Relaxed structures: Cd2V2O7

In Cd2V2O7, one O atom in 21 (site 1 of 3) was replaced by N, F or P. All runs used one cell of 33 atoms, in which the atoms and the lattice relaxed.

N substituting for O (site 1 of 3) in Cd2V2O7 (C2/m), 1 in 21, spin-polarized, relaxed in PBE:
{"group": "C2/m", "cell": {"a": 13.711, "b": 9.232, "c": 7.674, "beta": 93.91}, "sites": [["Cd", "4h", 0, 0.1923, 0.5], ["Cd", "8j", 0.1667, 0.3087, 0.1658], ["N", "2a", 0, 0, 0], ["O", "4i", 0.054, 0, 0.6737], ["O", "4i", 0.1041, 0.5, 0.9966], ["O", "4i", 0.1638, 0.5, 0.6604], ["O", "4i", 0.2339, 0.5, 0.3301], ["O", "8j", 0.0067, 0.3473, 0.2723], ["O", "8j", 0.1621, 0.1522, 0.3967], ["O", "8j", 0.1737, 0.1544, 0.9418], ["V", "4i", 0.059, 0.5, 0.783], ["V", "4i", 0.1097, 0, 0.8828], ["V", "4i", 0.2279, 0, 0.4518]]}

F substituting for O (site 1 of 3) in Cd2V2O7 (C2/m), 1 in 21, spin-polarized, relaxed in PBE:
{"group": "C2/m", "cell": {"a": 13.55, "b": 9.292, "c": 7.664, "beta": 91.43}, "sites": [["Cd", "4h", 0, 0.1928, 0.5], ["Cd", "8j", 0.1658, 0.3084, 0.162], ["F", "2a", 0, 0, 0], ["O", "4i", 0.0519, 0, 0.6665], ["O", "4i", 0.1076, 0.5, 0.9825], ["O", "4i", 0.1588, 0.5, 0.6302], ["O", "4i", 0.2492, 0, 0.6914], ["O", "8j", 0.0093, 0.3481, 0.2716], ["O", "8j", 0.1635, 0.1514, 0.3963], ["O", "8j", 0.1705, 0.1575, 0.9384], ["V", "4i", 0.0585, 0.5, 0.7756], ["V", "4i", 0.1196, 0, 0.859], ["V", "4i", 0.224, 0, 0.4635]]}

P substituting for O (site 1 of 3) in Cd2V2O7 (C2/m), 1 in 21, spin-polarized, relaxed in PBE:
{"group": "C2/m", "cell": {"a": 14.101, "b": 9.182, "c": 7.69, "beta": 94.69}, "sites": [["Cd", "4h", 0, 0.1927, 0.5], ["Cd", "8j", 0.1612, 0.305, 0.1585], ["O", "4i", 0.0636, 0, 0.6517], ["O", "4i", 0.1031, 0.5, 0.9931], ["O", "4i", 0.1607, 0.5, 0.6546], ["O", "4i", 0.2371, 0.5, 0.3316], ["O", "8j", 0.0063, 0.3474, 0.2741], ["O", "8j", 0.1658, 0.1513, 0.3856], ["O", "8j", 0.1847, 0.1584, 0.924], ["P", "2a", 0, 0, 0], ["V", "4i", 0.0599, 0.5, 0.778], ["V", "4i", 0.131, 0, 0.8507], ["V", "4i", 0.2301, 0, 0.4466]]}
